Sc3Ga5N8 (I-4m2)

Sc3Ga5N8 was modelled from InN (F-43m) by replacing In by Sc, then replacing 62.5% of the Sc by Ga in an ordered pattern.

Method
VASP relaxed the cell in HSE06, with PBE PAW potentials (N, Sc_sv, Ga_d), a 520 eV cutoff, Gaussian smearing of 0.02 eV, 25% exact exchange screened at 0.2 1/Å, and energies, forces and stresses corrected to twice the k-points along each axis by r2SCAN's change. A copy was also relaxed with r2SCAN (VASP) and the machine-learned potential MACE-MPA-0+D3(BJ).

Computing times, on virtual CPUs of a shared Intel Xeon server
Method | k-points | One run
HSE06 (VASP) | 2×2×2 | 5.8 min on 12 CPUs
r2SCAN (VASP) | 4×4×4 | 4.8 min on 2 CPUs
LAK (VASP) | 4×4×4 | 12 min on 1 CPU
HLE17 (VASP) | 4×4×4 | 46 min on 1 CPU
DD-RSH-CAM (VASP) | 3×3×3 | 16 min on 16 CPUs
MACE-MPA-0+D3(BJ) | n/a | under 1 s on 1 CPU
One run is the wall time to compute the 16-atom cell from scratch, at fixed geometry with those k-points, plus any analysis of its bands, orbitals and charges, which differs between methods. One run of DD-RSH-CAM (VASP) leaves out the run for its permittivity. Semilocal runs correct the energies, forces and stresses of HSE06 (VASP) for a coarse k-mesh, and a single run's time leaves them out.

Optical values are for the mean permittivity over polarisations, from direct transitions, broadened by 0.1 eV or more, and lack excitons, local fields and phonons. They have a k-mesh of their own (6×6×6), which can leave them a few per cent off. For HSE06 they come from its own bands, often on a coarser mesh. The onset of absorption is not the band gap. In tests on known crystals, it was typically 23% too low in PBEsol and 8% too low in r2SCAN, but 9% too high with the hybrid HSE06. In tests on transparent crystals, the index at 589 nm was typically 11% too high in PBEsol and 6% too high in r2SCAN, and 3 or 4% off with the hybrid HSE06. The HSE06 k-mesh is coarse, which can put its gap about 0.1 eV off.

Properties
Property | HSE06 | r2SCAN | MACE-MPA-0+D3(BJ)
Band gap (eV) | 3.38 | 2.49 | n/a
Formation energy (eV/atom) | −0.958 | −1.039 | −0.963
Volume per atom (Å³) | 12.53 | 12.60 | 12.43
Onset of strong absorption (10 per μm), in eV | 4.65 | 3.88 | n/a
Reflectance at 589 nm (%) | 16.1 | 19.5 | n/a
Refractive index at 589 nm | 2.34 | 2.58 | n/a

In HSE06 the gap is indirect; the valence edge is mainly N p; the conduction edge is mainly N s and Ga s.

Stability
At 0 K, PBEsol in the program VASP finds no imaginary vibration at the zone centre. Its HSE06 energy of mixing from ScN and GaN in the F-43m structure is +83 meV/atom.

Structure
Tetragonal, I-4m2 (No. 119), with a = 6.573 Å, c = 9.281 Å
N 8i (0.259, 0, 0.380), 8i (0, 0.250, 0.117)
Ga 8g (0.249, 0.249, 0), 2d (1/2, 0, 1/4)
Sc 4e (0, 0, 0.250), 2c (0, 1/2, 1/4)

Sc has 4 N at 2.05 to 2.09 Å; Ga has 4 N at 1.96 to 2.00 Å.